Relaxed structures: Cs2NaInH6

One point defect at a time was put into Cs2NaInH6: In vacancy; Cs vacancy; Cu interstitial. The perfect cell has 40 atoms. Its lattice was held, and the atoms relaxed.

Cs2NaInH6 (Fm-3m), relaxed in PBEsol:
{"group": "Fm-3m", "cell": {"a": 8.729}, "sites": [["Cs", "8c", 0.25, 0.25, 0.25], ["H", "24e", 0, 0, 0.2747], ["In", "4b", 0, 0, 0.5], ["Na", "4a", 0, 0, 0]]}

A neutral In vacancy in Cs2NaInH6 (Fm-3m), 40-atom cell, spin-polarized, relaxed in PBEsol:
39
Lattice="0 0 8.7292 8.7292 0 0 0 8.7292 0" pbc="T T T"
H 4.386 1.927 0.017
H 6.769 4.337 0.009
H 1.995 4.35 0.011
H 4.372 6.722 0.025
H 0.023 4.352 1.877
H 4.373 8.641 1.928
Cs 6.644 6.538 2.12
Cs 2.083 6.586 2.074
Cs 2.191 2.145 2.182
Cs 6.587 2.143 2.189
H 0.007 8.712 2.34
H 4.277 6.016 4.135
H 4.387 2.08 4.171
H 6.708 4.424 4.195
H 2.286 4.546 4.185
H 3.684 5.471 4.19
H 0.027 1.891 4.314
Na 0.111 4.363 4.303
H 0.015 6.781 4.31
H 1.984 8.662 4.313
Na 4.369 8.725 4.313
H 6.772 8.655 4.316
In 0.015 8.699 4.355
H 0.013 8.705 6.295
Cs 2.319 2.262 6.402
Cs 6.46 2.267 6.391
Cs 6.548 6.44 6.488
Cs 2.202 6.475 6.524
H 4.367 4.44 6.572
H 4.381 8.651 6.738
H 0.028 4.342 6.767
Na 0 0.035 8.612
Na 4.381 4.335 8.621
H 0.022 2.371 8.681
In 0.017 4.314 8.685
H 8.724 6.313 8.668
H 2.429 8.718 8.678
In 4.383 8.693 8.695
H 6.331 8.691 8.691

A neutral Cs vacancy in Cs2NaInH6 (Fm-3m), 40-atom cell, spin-polarized, relaxed in PBEsol:
{"group": "P-43m", "cell": {"a": 8.729}, "sites": [["Cs", "1b", 0.5, 0.5, 0.5], ["Cs", "3c", 0, 0.5, 0.5], ["Cs", "3d", 0, 0, 0.5], ["H", "12i", 0.028, 0.2563, 0.2563], ["H", "12i", 0.2507, 0.2507, 0.4754], ["In", "4e", 0.2483, 0.2483, 0.2483], ["Na", "4e", 0.2405, 0.2405, 0.7595]]}

A neutral Cu interstitial in Cs2NaInH6 (Fm-3m), 40-atom cell, relaxed in PBEsol:
{"group": "R3m", "cell": {"a": 12.345, "c": 15.119}, "sites": [["Cs", "3a", 0, 0, 0.2768], ["Cs", "3a", 0, 0, 0.7202], ["Cs", "9b", 0.1673, 0.3346, 0.5828], ["Cs", "9b", 0.1689, 0.3378, 0.0848], ["Cu", "3a", 0, 0, 0.8999], ["H", "9b", 0.0743, 0.1486, 0.9087], ["H", "9b", 0.0933, 0.1865, 0.4139], ["H", "9b", 0.1566, 0.0783, 0.1073], ["H", "9b", 0.1875, 0.0937, 0.5854], ["H", "18c", 0.0147, 0.2547, 0.2604], ["H", "18c", 0.0925, 0.4106, 0.4051], ["In", "3a", 0, 0, 0.0584], ["In", "9b", 0.0001, 0.5, 0.9993], ["Na", "3a", 0, 0, 0.5002], ["Na", "9b", 0.0111, 0.5055, 0.5017]]}
